Relaxed structures: CdZn4S2Se3

Biaxial strain was applied to CdZn4S2Se3 in the (0001) plane. Positive strain is tensile. Indices refer to the conventional cell of the ordered crystal (R3m). The atoms and the rest of the lattice relaxed, so that the only stress is the imposed one.

CdZn4S2Se3 (R3m), relaxed in PBEsol (VASP):
{"group": "R3m", "cell": {"a": 3.97, "c": 48.814}, "sites": [["Cd", "3a", 0, 0, 0.0013], ["S", "3a", 0, 0, 0.1493], ["S", "3a", 0, 0, 0.3545], ["Se", "3a", 0, 0, 0.5473], ["Se", "3a", 0, 0, 0.7521], ["Se", "3a", 0, 0, 0.9475], ["Zn", "3a", 0, 0, 0.1968], ["Zn", "3a", 0, 0, 0.4018], ["Zn", "3a", 0, 0, 0.5972], ["Zn", "3a", 0, 0, 0.8021]]}

CdZn4S2Se3 (R3m), -2.4% biaxial strain in the (0001) plane, relaxed in HSE06 (VASP):
{"group": "R3m", "cell": {"a": 3.917, "c": 50.118}, "sites": [["Cd", "3a", 0, 0, 0.0006], ["S", "3a", 0, 0, 0.1498], ["S", "3a", 0, 0, 0.3549], ["Se", "3a", 0, 0, 0.5478], ["Se", "3a", 0, 0, 0.7526], ["Se", "3a", 0, 0, 0.948], ["Zn", "3a", 0, 0, 0.1965], ["Zn", "3a", 0, 0, 0.4014], ["Zn", "3a", 0, 0, 0.5967], ["Zn", "3a", 0, 0, 0.8017]]}

CdZn4S2Se3 (R3m), -2.4% biaxial strain in the (0001) plane, relaxed in PBEsol (VASP):
{"group": "R3m", "cell": {"a": 3.874, "c": 49.657}, "sites": [["Cd", "3a", 0, 0, 0.0005], ["S", "3a", 0, 0, 0.1498], ["S", "3a", 0, 0, 0.3552], ["Se", "3a", 0, 0, 0.5477], ["Se", "3a", 0, 0, 0.7528], ["Se", "3a", 0, 0, 0.9479], ["Zn", "3a", 0, 0, 0.1963], ["Zn", "3a", 0, 0, 0.4015], ["Zn", "3a", 0, 0, 0.5965], ["Zn", "3a", 0, 0, 0.8018]]}

CdZn4S2Se3 (R3m), -2.4% biaxial strain in the (0001) plane, relaxed in r2SCAN (VASP):
{"group": "R3m", "cell": {"a": 3.896, "c": 49.901}, "sites": [["Cd", "3a", 0, 0, 0.0005], ["S", "3a", 0, 0, 0.1499], ["S", "3a", 0, 0, 0.3553], ["Se", "3a", 0, 0, 0.5477], ["Se", "3a", 0, 0, 0.7527], ["Se", "3a", 0, 0, 0.9478], ["Zn", "3a", 0, 0, 0.1964], ["Zn", "3a", 0, 0, 0.4015], ["Zn", "3a", 0, 0, 0.5965], ["Zn", "3a", 0, 0, 0.8017]]}

CdZn4S2Se3 (R3m), -1.2% biaxial strain in the (0001) plane, relaxed in HSE06 (VASP):
{"group": "R3m", "cell": {"a": 3.965, "c": 49.693}, "sites": [["Cd", "3a", 0, 0, 0.999], ["S", "3a", 0, 0, 0.6454], ["S", "3a", 0, 0, 0.8504], ["Se", "3a", 0, 0, 0.0522], ["Se", "3a", 0, 0, 0.2477], ["Se", "3a", 0, 0, 0.4524], ["Zn", "3a", 0, 0, 0.1982], ["Zn", "3a", 0, 0, 0.403], ["Zn", "3a", 0, 0, 0.5984], ["Zn", "3a", 0, 0, 0.8032]]}

CdZn4S2Se3 (R3m), -1.2% biaxial strain in the (0001) plane, relaxed in PBEsol (VASP):
{"group": "R3m", "cell": {"a": 3.922, "c": 49.232}, "sites": [["Cd", "3a", 0, 0, 0.9991], ["S", "3a", 0, 0, 0.6451], ["S", "3a", 0, 0, 0.8504], ["Se", "3a", 0, 0, 0.0523], ["Se", "3a", 0, 0, 0.2476], ["Se", "3a", 0, 0, 0.4525], ["Zn", "3a", 0, 0, 0.198], ["Zn", "3a", 0, 0, 0.4032], ["Zn", "3a", 0, 0, 0.5984], ["Zn", "3a", 0, 0, 0.8034]]}

CdZn4S2Se3 (R3m), -1.2% biaxial strain in the (0001) plane, relaxed in r2SCAN (VASP):
{"group": "R3m", "cell": {"a": 3.944, "c": 49.505}, "sites": [["Cd", "3a", 0, 0, 0.9991], ["S", "3a", 0, 0, 0.645], ["S", "3a", 0, 0, 0.8504], ["Se", "3a", 0, 0, 0.0524], ["Se", "3a", 0, 0, 0.2476], ["Se", "3a", 0, 0, 0.4525], ["Zn", "3a", 0, 0, 0.1981], ["Zn", "3a", 0, 0, 0.4032], ["Zn", "3a", 0, 0, 0.5983], ["Zn", "3a", 0, 0, 0.8034]]}

CdZn4S2Se3 (R3m), +1.2% biaxial strain in the (0001) plane, relaxed in HSE06 (VASP):
{"group": "R3m", "cell": {"a": 4.061, "c": 48.913}, "sites": [["Cd", "3a", 0, 0, 0.0017], ["S", "3a", 0, 0, 0.1492], ["S", "3a", 0, 0, 0.354], ["Se", "3a", 0, 0, 0.5472], ["Se", "3a", 0, 0, 0.7517], ["Se", "3a", 0, 0, 0.9475], ["Zn", "3a", 0, 0, 0.1972], ["Zn", "3a", 0, 0, 0.4019], ["Zn", "3a", 0, 0, 0.5976], ["Zn", "3a", 0, 0, 0.8021]]}

CdZn4S2Se3 (R3m), +1.2% biaxial strain in the (0001) plane, relaxed in PBEsol (VASP):
{"group": "R3m", "cell": {"a": 4.017, "c": 48.409}, "sites": [["Cd", "3a", 0, 0, 0.9984], ["S", "3a", 0, 0, 0.6458], ["S", "3a", 0, 0, 0.8509], ["Se", "3a", 0, 0, 0.0527], ["Se", "3a", 0, 0, 0.2482], ["Se", "3a", 0, 0, 0.4529], ["Zn", "3a", 0, 0, 0.1977], ["Zn", "3a", 0, 0, 0.4026], ["Zn", "3a", 0, 0, 0.598], ["Zn", "3a", 0, 0, 0.8029]]}

CdZn4S2Se3 (R3m), +1.2% biaxial strain in the (0001) plane, relaxed in r2SCAN (VASP):
{"group": "R3m", "cell": {"a": 4.04, "c": 48.721}, "sites": [["Cd", "3a", 0, 0, 0.9984], ["S", "3a", 0, 0, 0.6457], ["S", "3a", 0, 0, 0.8507], ["Se", "3a", 0, 0, 0.0528], ["Se", "3a", 0, 0, 0.2482], ["Se", "3a", 0, 0, 0.4529], ["Zn", "3a", 0, 0, 0.1979], ["Zn", "3a", 0, 0, 0.4026], ["Zn", "3a", 0, 0, 0.598], ["Zn", "3a", 0, 0, 0.8028]]}

CdZn4S2Se3 (R3m), +2.4% biaxial strain in the (0001) plane, relaxed in HSE06 (VASP):
{"group": "R3m", "cell": {"a": 4.109, "c": 48.493}, "sites": [["Cd", "3a", 0, 0, 0.9979], ["S", "3a", 0, 0, 0.6463], ["S", "3a", 0, 0, 0.851], ["Se", "3a", 0, 0, 0.0527], ["Se", "3a", 0, 0, 0.2486], ["Se", "3a", 0, 0, 0.453], ["Zn", "3a", 0, 0, 0.1978], ["Zn", "3a", 0, 0, 0.4022], ["Zn", "3a", 0, 0, 0.598], ["Zn", "3a", 0, 0, 0.8025]]}

CdZn4S2Se3 (R3m), +2.4% biaxial strain in the (0001) plane, relaxed in PBEsol (VASP):
{"group": "R3m", "cell": {"a": 4.065, "c": 48.027}, "sites": [["Cd", "3a", 0, 0, 0.002], ["S", "3a", 0, 0, 0.1489], ["S", "3a", 0, 0, 0.3539], ["Se", "3a", 0, 0, 0.5469], ["Se", "3a", 0, 0, 0.7515], ["Se", "3a", 0, 0, 0.9472], ["Zn", "3a", 0, 0, 0.1973], ["Zn", "3a", 0, 0, 0.4021], ["Zn", "3a", 0, 0, 0.5977], ["Zn", "3a", 0, 0, 0.8024]]}

CdZn4S2Se3 (R3m), +2.4% biaxial strain in the (0001) plane, relaxed in r2SCAN (VASP):
{"group": "R3m", "cell": {"a": 4.088, "c": 48.332}, "sites": [["Cd", "3a", 0, 0, 0.0019], ["S", "3a", 0, 0, 0.1491], ["S", "3a", 0, 0, 0.354], ["Se", "3a", 0, 0, 0.5469], ["Se", "3a", 0, 0, 0.7516], ["Se", "3a", 0, 0, 0.947], ["Zn", "3a", 0, 0, 0.1974], ["Zn", "3a", 0, 0, 0.4021], ["Zn", "3a", 0, 0, 0.5976], ["Zn", "3a", 0, 0, 0.8024]]}

CdZn4S2Se3 (R3m), +2.4% biaxial strain in the (0001) plane, other dimensions held, relaxed in HSE06 (VASP):
{"group": "R3m", "cell": {"a": 4.109, "c": 49.315}, "sites": [["Cd", "3a", 0, 0, 0.9981], ["S", "3a", 0, 0, 0.6461], ["S", "3a", 0, 0, 0.8507], ["Se", "3a", 0, 0, 0.0525], ["Se", "3a", 0, 0, 0.2484], ["Se", "3a", 0, 0, 0.4528], ["Zn", "3a", 0, 0, 0.198], ["Zn", "3a", 0, 0, 0.4024], ["Zn", "3a", 0, 0, 0.5982], ["Zn", "3a", 0, 0, 0.8027]]}

CdZn4S2Se3 (R3m), +2.4% biaxial strain in the (0001) plane, other dimensions held, relaxed in PBEsol (VASP):
{"group": "R3m", "cell": {"a": 4.065, "c": 48.814}, "sites": [["Cd", "3a", 0, 0, 0.0018], ["S", "3a", 0, 0, 0.1492], ["S", "3a", 0, 0, 0.3541], ["Se", "3a", 0, 0, 0.5471], ["Se", "3a", 0, 0, 0.7517], ["Se", "3a", 0, 0, 0.9474], ["Zn", "3a", 0, 0, 0.1971], ["Zn", "3a", 0, 0, 0.4019], ["Zn", "3a", 0, 0, 0.5975], ["Zn", "3a", 0, 0, 0.8022]]}

CdZn4S2Se3 (R3m), +2.4% biaxial strain in the (0001) plane, other dimensions held, relaxed in r2SCAN (VASP):
{"group": "R3m", "cell": {"a": 4.088, "c": 49.107}, "sites": [["Cd", "3a", 0, 0, 0.0018], ["S", "3a", 0, 0, 0.1493], ["S", "3a", 0, 0, 0.3543], ["Se", "3a", 0, 0, 0.5471], ["Se", "3a", 0, 0, 0.7517], ["Se", "3a", 0, 0, 0.9473], ["Zn", "3a", 0, 0, 0.1972], ["Zn", "3a", 0, 0, 0.402], ["Zn", "3a", 0, 0, 0.5974], ["Zn", "3a", 0, 0, 0.802]]}
